Orthorhombic Al2TaNbSe8 from first principles

Al2TaNbSe8 was derived from AlNbO4 (P2/m; itself made from SnO2 by substitution) by replacing 50% of the Nb by Ta in an ordered pattern, then replacing O by Se.

Method
r2SCAN: meta-GGA DFT (our DFT code), gave the structure
HSE06: hybrid DFT (our DFT code), relaxed for itself
PBEsol: plane-wave DFT (VASP), relaxed for itself

Computing times, on virtual CPUs of a shared Intel Xeon server
Method | k-points | One run
r2SCAN (our DFT code) | 6×6×6 | 2.3 min on 2 CPUs
r2SCAN (VASP) | 6×6×6 | not given
PBEsol (VASP) | 6×6×6 | not given
r2SCAN-L (VASP) | 6×6×6 | not given
r2SCAN (our DFT code, second run) | 6×6×6 | 2 min on 1 CPU
HSE06 (our DFT code) | 6×6×6 | 86 s on 12 CPUs
HISS+SOC (our DFT code) | 6×6×6 | 10 min on 16 CPUs
PBEsol+DMFT (w2dynamics) | 6×6×6 | not given
One run is the wall time to compute the 12-atom cell from scratch, at fixed geometry with those k-points, plus any analysis of its bands, orbitals and charges, which differs between methods. DMFT's k-points and times are for primitive cells, which can have fewer atoms, and one run covers its bands and all the iterations of its loop.

A machine-learned potential finds that this structure, once disturbed, distorts and gains at least 29 meV per atom. HSE06 tends to make a metal's bands too wide and its moments too large, so a GGA is often nearer to measurement. The density of states is a broadened average over interpolated bands, and can be 20% or more from the value at the Fermi level itself.

Structure
The crystal is orthorhombic (Immm). Its primitive cell in extended XYZ format, in Å:
12
Lattice="-6.2054 3.6302 0.1959 6.2054 3.6302 -0.1959 0.1971 3.6302 -6.2053" pbc="T T T"
Se 2.036 3.63 -4.366
Se 2.039 7.26 -4.363
Se -1.072 9.082 -4.936
Se -1.072 5.438 -4.936
Se 1.269 5.452 -1.269
Se 1.269 1.808 -1.269
Se 4.366 3.63 -2.035
Se -1.842 3.63 -1.842
Al 3.201 5.451 -3.201
Al -3.004 5.439 -3.005
Ta 0 0 0
Nb 0 3.63 0

Properties
Formation energy (eV/atom): r2SCAN gives −0.759, HSE06 gives −0.716, PBEsol gives −0.624
Volume per atom (Å³): r2SCAN gives 23.27, HSE06 gives 23.20, PBEsol gives 22.62
Density of states within 0.4 eV of E_F (states/eV per atom): r2SCAN gives 0.20, HSE06 gives 0.14, PBEsol gives 0.26

It has no band gap in r2SCAN, and the states at the Fermi level are mainly Se p. It has none in HSE06 or HISS+SOC either. Dynamical mean-field theory (PBEsol+DMFT in w2dynamics; U = 3 eV and J = 0.48 eV on Nb d; a static U of 3 eV on Se p) describes the paramagnet at 600 K. Such results depend on U and J, and some true Mott insulators stay metals. The paramagnet is a Fermi liquid. It has a mass enhancement of 1.0 and no large unscreened d moment.

Stability
At 0 K, the machine-learned potential SevenNet-l3i5 finds it unstable, with imaginary vibration at the zone centre (down to 47i cm⁻¹).